Sr2Pt3ZnGe4 (P-4m2)

The starting structure is a calculated one from the Alexandria database (agm004506727).

How was it computed?
Structure relaxed by r2SCAN in our DFT code. Relaxed separately: the machine-learned potential PET-MAD-S 1.6 and the hybrid HSE06 (our DFT code).

Computing times, on virtual CPUs of a shared AMD EPYC server
Method | k-points | One run
r2SCAN (our DFT code) | 7×7×3 | 86 s on 1 CPU
r2SCAN (VASP) | 7×7×3 | not given
r2SCAN+rVV10+SOC (our DFT code) | 7×7×3 | 1.9 min on 2 CPUs
HSE06 (our DFT code) | 7×7×3 | 2.1 min on 6 CPUs
PET-MAD-S 1.6 | n/a | under 1 s on 1 CPU
One run is the wall time to compute the 10-atom cell from scratch, at fixed geometry with those k-points, plus any analysis of its bands, orbitals and charges, which differs between methods.

HSE06 tends to make a metal's bands too wide and its moments too large, so a GGA is often nearer to measurement. The density of states is a broadened average over interpolated bands, and can be 20% or more from the value at the Fermi level itself.

What does the calculation predict?
Formation energy (eV/atom): r2SCAN gives −0.756, PET-MAD-S 1.6 gives −0.756, HSE06 gives −0.766
Density of states within 0.4 eV of E_F (states/eV per atom): r2SCAN gives 0.39, HSE06 gives 0.33

What is known of its stability?
At 0 K, PBEsol in our DFT code finds a vibration that is very soft or unstable.

Where are the atoms?
The crystal is tetragonal (P-4m2). Its primitive cell in JSON:
{"lattice_angstrom": [[4.3959, 0.0, 0.0], [0.0, 4.3959, 0.0], [0.0, 0.0, 10.2228]], "species": ["Zn", "Ge", "Ge", "Ge", "Ge", "Sr", "Sr", "Pt", "Pt", "Pt"], "fractional": [[0.5, 0.5, 0.0], [0.5, 0.5, 0.5], [0.0, 0.0, 0.5], [0.0, 0.5, 0.8674], [0.5, 0.0, 0.1326], [0.0, 0.5, 0.2511], [0.5, 0.0, 0.7489], [0.0, 0.0, 0.0], [0.0, 0.5, 0.6204], [0.5, 0.0, 0.3796]]}